Relaxed structures: Ni10HgAu

Shear strain was applied to Ni10HgAu between [010] and [100]. The strain is the decrease of the right angle between them, in hundredths of a radian. Indices refer to the conventional cell of the ordered crystal (C2/m). Only the atoms relaxed in the strained cells.

Ni10HgAu (C2/m), spin-polarized, relaxed in HSE06 (doubtful):
{"group": "C2/m", "cell": {"a": 7.372, "b": 7.429, "c": 5.861, "beta": 109.59}, "sites": [["Au", "2b", 0, 0.5, 0], ["Hg", "2a", 0, 0, 0], ["Ni", "4e", 0.25, 0.25, 0], ["Ni", "4i", 0.1599, 0.5, 0.6579], ["Ni", "4i", 0.1601, 0, 0.6475], ["Ni", "8j", 0.0898, 0.2551, 0.3463]]}

Ni10HgAu (C2/m), +2.25% shear strain between [010] and [100], spin-polarized, relaxed in PBEsol:
{"group": "P-1", "cell": {"a": 5.048, "b": 5.163, "c": 5.669, "alpha": 76.82, "beta": 77.11, "gamma": 89.92}, "sites": [["Au", "1c", 0, 0.5, 0], ["Hg", "1d", 0.5, 0, 0], ["Ni", "1a", 0, 0, 0], ["Ni", "1e", 0.5, 0.5, 0], ["Ni", "2i", 0.1606, 0.1646, 0.3505], ["Ni", "2i", 0.1617, 0.6612, 0.3463], ["Ni", "2i", 0.3358, 0.3397, 0.6501], ["Ni", "2i", 0.3361, 0.8356, 0.649]]}

Ni10HgAu (C2/m), +2.25% shear strain between [010] and [100], spin-polarized, relaxed in r2SCAN (doubtful):
{"group": "P-1", "cell": {"a": 5.072, "b": 5.187, "c": 5.732, "alpha": 103.09, "beta": 102.79, "gamma": 90.01}, "sites": [["Au", "1c", 0, 0.5, 0], ["Hg", "1d", 0.5, 0, 0], ["Ni", "1a", 0, 0, 0], ["Ni", "1e", 0.5, 0.5, 0], ["Ni", "2i", 0.16, 0.1639, 0.6502], ["Ni", "2i", 0.1615, 0.6615, 0.6536], ["Ni", "2i", 0.336, 0.3404, 0.3493], ["Ni", "2i", 0.3376, 0.8379, 0.356]]}

Ni10HgAu (C2/m), +2.25% shear strain between [010] and [100], spin-polarized, relaxed in HSE06 (doubtful):
{"group": "P-1", "cell": {"a": 5.165, "b": 5.282, "c": 5.888, "alpha": 103.69, "beta": 103.4, "gamma": 90.05}, "sites": [["Au", "1c", 0, 0.5, 0], ["Hg", "1d", 0.5, 0, 0], ["Ni", "1a", 0, 0, 0], ["Ni", "1e", 0.5, 0.5, 0], ["Ni", "2i", 0.1572, 0.1629, 0.651], ["Ni", "2i", 0.1634, 0.658, 0.6584], ["Ni", "2i", 0.3339, 0.347, 0.3464], ["Ni", "2i", 0.3405, 0.8375, 0.3505]]}

Ni10HgAu (C2/m), +4.5% shear strain between [010] and [100], spin-polarized, relaxed in PBEsol:
{"group": "P-1", "cell": {"a": 4.991, "b": 5.22, "c": 5.669, "alpha": 76.67, "beta": 77.26, "gamma": 89.92}, "sites": [["Au", "1c", 0, 0.5, 0], ["Hg", "1d", 0.5, 0, 0], ["Ni", "1a", 0, 0, 0], ["Ni", "1e", 0.5, 0.5, 0], ["Ni", "2i", 0.1608, 0.1648, 0.3508], ["Ni", "2i", 0.162, 0.6609, 0.3462], ["Ni", "2i", 0.3359, 0.34, 0.6503], ["Ni", "2i", 0.3363, 0.8353, 0.6489]]}

Ni10HgAu (C2/m), +4.5% shear strain between [010] and [100], spin-polarized, relaxed in r2SCAN (doubtful):
{"group": "P-1", "cell": {"a": 5.014, "b": 5.245, "c": 5.732, "alpha": 103.24, "beta": 102.65, "gamma": 90.01}, "sites": [["Au", "1c", 0, 0.5, 0], ["Hg", "1d", 0.5, 0, 0], ["Ni", "1a", 0, 0, 0], ["Ni", "1e", 0.5, 0.5, 0], ["Ni", "2i", 0.1602, 0.1639, 0.6499], ["Ni", "2i", 0.1616, 0.6614, 0.6535], ["Ni", "2i", 0.336, 0.3405, 0.3491], ["Ni", "2i", 0.3376, 0.838, 0.3559]]}

Ni10HgAu (C2/m), +4.5% shear strain between [010] and [100], spin-polarized, relaxed in HSE06 (doubtful):
{"group": "P-1", "cell": {"a": 5.106, "b": 5.341, "c": 5.889, "alpha": 103.84, "beta": 103.25, "gamma": 90.05}, "sites": [["Au", "1c", 0, 0.5, 0], ["Hg", "1d", 0.5, 0, 0], ["Ni", "1a", 0, 0, 0], ["Ni", "1e", 0.5, 0.5, 0], ["Ni", "2i", 0.1574, 0.1632, 0.6512], ["Ni", "2i", 0.164, 0.6574, 0.6584], ["Ni", "2i", 0.3344, 0.3475, 0.3461], ["Ni", "2i", 0.3407, 0.8376, 0.3509]]}

Ni10HgAu (C2/m), +6.75% shear strain between [010] and [100], spin-polarized, relaxed in PBEsol:
{"group": "P-1", "cell": {"a": 4.933, "b": 5.278, "c": 5.67, "alpha": 76.52, "beta": 77.41, "gamma": 89.92}, "sites": [["Au", "1c", 0, 0.5, 0], ["Hg", "1d", 0.5, 0, 0], ["Ni", "1a", 0, 0, 0], ["Ni", "1e", 0.5, 0.5, 0], ["Ni", "2i", 0.1609, 0.165, 0.3511], ["Ni", "2i", 0.1622, 0.6606, 0.3462], ["Ni", "2i", 0.3361, 0.3402, 0.6505], ["Ni", "2i", 0.3366, 0.835, 0.6487]]}

Ni10HgAu (C2/m), +6.75% shear strain between [010] and [100], spin-polarized, relaxed in r2SCAN (doubtful):
{"group": "P-1", "cell": {"a": 4.956, "b": 5.303, "c": 5.732, "alpha": 103.39, "beta": 102.5, "gamma": 90.01}, "sites": [["Au", "1c", 0, 0.5, 0], ["Hg", "1d", 0.5, 0, 0], ["Ni", "1a", 0, 0, 0], ["Ni", "1e", 0.5, 0.5, 0], ["Ni", "2i", 0.1604, 0.1639, 0.6497], ["Ni", "2i", 0.1617, 0.6613, 0.6535], ["Ni", "2i", 0.336, 0.3406, 0.3489], ["Ni", "2i", 0.3376, 0.8381, 0.3557]]}
